Relaxed structures: Hf6C5O

One point defect at a time was put into Hf6C5O: C vacancy (site 2 of 3); Hf vacancy (site 1 of 2). The perfect cell has 36 atoms. Its lattice was held, and the atoms relaxed.

A neutral C vacancy (site 2 of 3) in Hf6C5O (C2/m), 36-atom cell, relaxed in r2SCAN:
35
Lattice="-0.9398 -4.9076 -5.3402 -0.9398 4.9076 -5.3402 7.5661 0 -5.3405" pbc="T T T"
Hf 5.712 -3.238 -11.979
Hf 5.632 0.01 -11.962
Hf 5.717 3.231 -11.995
C 3.785 -3.263 -10.685
C 6.625 -1.628 -10.678
C 3.778 -0.012 -10.685
C 0.956 1.612 -10.68
Hf 4.7 -1.676 -9.366
Hf 4.706 1.669 -9.382
Hf 1.87 3.232 -9.363
Hf 1.919 -3.308 -9.308
Hf 1.982 0.052 -9.347
O 2.83 -4.876 -8.037
C 5.679 -3.263 -8.011
C 2.837 -1.637 -8.023
O 0.021 0.032 -7.984
O 5.679 -0.005 -8.011
C 2.839 1.629 -8.018
C 0.015 3.27 -7.998
C 5.679 3.264 -8.011
Hf 0.869 -4.856 -6.674
Hf 0.981 -1.676 -6.658
Hf 0.932 1.599 -6.713
Hf 3.871 3.227 -6.716
Hf 3.808 -3.226 -6.648
Hf 3.735 0.002 -6.63
C 4.732 -1.628 -5.343
C 1.895 0.011 -5.34
C -0.933 1.645 -5.335
C -0.927 4.896 -5.336
Hf 0.056 0.002 -4.051
Hf 5.725 0.01 -4.059
Hf -0.017 -3.226 -4.032
Hf -0.08 3.227 -3.965
C 0.952 1.629 -2.663

A neutral C vacancy (site 2 of 3) in Hf6C5O (C2/m), 36-atom cell, relaxed in PBEsol:
35
Lattice="-0.9339 -4.8753 -5.3056 -0.9339 4.8753 -5.3056 7.5154 0 -5.3055" pbc="T T T"
Hf 5.668 -3.222 -11.903
Hf 5.601 0.009 -11.89
Hf 5.674 3.216 -11.918
C 3.758 -3.241 -10.616
C 6.58 -1.618 -10.609
C 3.752 -0.012 -10.615
C 0.949 1.602 -10.611
Hf 4.672 -1.659 -9.304
Hf 1.962 0.049 -9.283
Hf 4.678 1.653 -9.319
Hf 1.861 3.216 -9.301
Hf 1.907 -3.289 -9.249
O 2.81 -4.845 -7.982
C 0.012 -3.257 -7.952
C 5.64 -3.242 -7.958
C 2.816 -1.626 -7.97
O 5.64 -0.005 -7.958
C 2.819 1.618 -7.965
C 5.64 3.243 -7.958
O 0.021 0.03 -7.935
C 0.015 3.249 -7.946
Hf 0.924 1.587 -6.668
Hf 3.839 3.211 -6.671
Hf 0.87 -4.826 -6.634
Hf 3.78 -3.211 -6.607
Hf 0.971 -1.659 -6.616
Hf 3.718 0.002 -6.592
C 4.7 -1.618 -5.308
C 1.883 0.011 -5.306
C -0.926 1.634 -5.301
C -0.921 4.864 -5.302
Hf -0.015 -3.211 -4.004
Hf 0.047 0.002 -4.019
Hf 5.679 0.009 -4.026
Hf -0.074 3.211 -3.94

A neutral Hf vacancy (site 1 of 2) in Hf6C5O (C2/m), 36-atom cell, relaxed in r2SCAN:
35
Lattice="-0.9398 -4.9076 -5.3402 -0.9398 4.9076 -5.3402 7.5661 0 -5.3405" pbc="T T T"
C 5.682 0 -16.006
Hf 3.866 0 -14.681
O 1.93 0 -13.354
Hf 5.709 -3.167 -11.985
Hf 2.916 -1.646 -12.029
Hf -0.052 0 -11.957
Hf 2.916 1.646 -12.029
Hf 5.709 3.167 -11.985
C 0.948 -1.636 -10.669
C 0.948 1.636 -10.669
C 3.701 0 -10.647
Hf 1.876 -3.22 -9.359
Hf 4.735 -1.62 -9.429
Hf 1.93 0 -9.38
Hf 4.735 1.62 -9.429
Hf 1.876 3.22 -9.359
Hf -0.975 -1.64 -9.294
Hf -0.975 1.64 -9.294
C 5.627 -3.185 -8.073
O 0.126 0 -8.066
O 5.666 0 -8.066
C 5.627 3.185 -8.073
C 0.009 -3.259 -7.987
C 2.83 -1.642 -8.006
C 2.83 1.642 -8.006
C 0.009 3.259 -7.987
Hf 0.941 -1.662 -6.636
Hf 3.747 0 -6.648
Hf 0.941 1.662 -6.636
C 4.734 -1.645 -5.362
C 4.734 1.645 -5.362
C -0.884 -1.707 -5.285
C 1.892 0 -5.337
C -0.884 1.707 -5.285
Hf -0.004 0 -4.08

A neutral Hf vacancy (site 1 of 2) in Hf6C5O (C2/m), 36-atom cell, relaxed in PBEsol:
35
Lattice="-0.9339 -4.8753 -5.3056 -0.9339 4.8753 -5.3056 7.5154 0 -5.3055" pbc="T T T"
C 5.644 0 -15.904
Hf 3.829 0 -14.585
O 1.909 0 -13.267
Hf 5.666 -3.163 -11.91
Hf 2.886 -1.635 -11.949
Hf -0.041 0 -11.888
Hf 2.886 1.635 -11.949
Hf 5.666 3.163 -11.91
C 0.942 -1.625 -10.601
C 3.691 0 -10.585
C 0.942 1.625 -10.601
Hf 4.704 -1.61 -9.364
Hf 4.704 1.61 -9.364
Hf 1.866 -3.209 -9.297
Hf 1.913 0 -9.315
Hf 1.866 3.209 -9.297
Hf -0.962 -1.624 -9.238
Hf -0.962 1.624 -9.238
C 5.594 -3.172 -8.013
C 2.814 -1.631 -7.954
O 0.113 0 -8.01
O 5.633 0 -8
C 2.814 1.631 -7.954
C 5.594 3.172 -8.013
C 0.008 -3.239 -7.939
C 0.008 3.239 -7.939
Hf 0.932 -1.645 -6.596
Hf 3.729 0 -6.608
Hf 0.932 1.645 -6.596
C -0.884 -1.689 -5.258
C 4.703 -1.632 -5.323
C 1.879 0 -5.303
C 4.703 1.632 -5.323
C -0.884 1.689 -5.258
Hf -0.005 0 -4.043
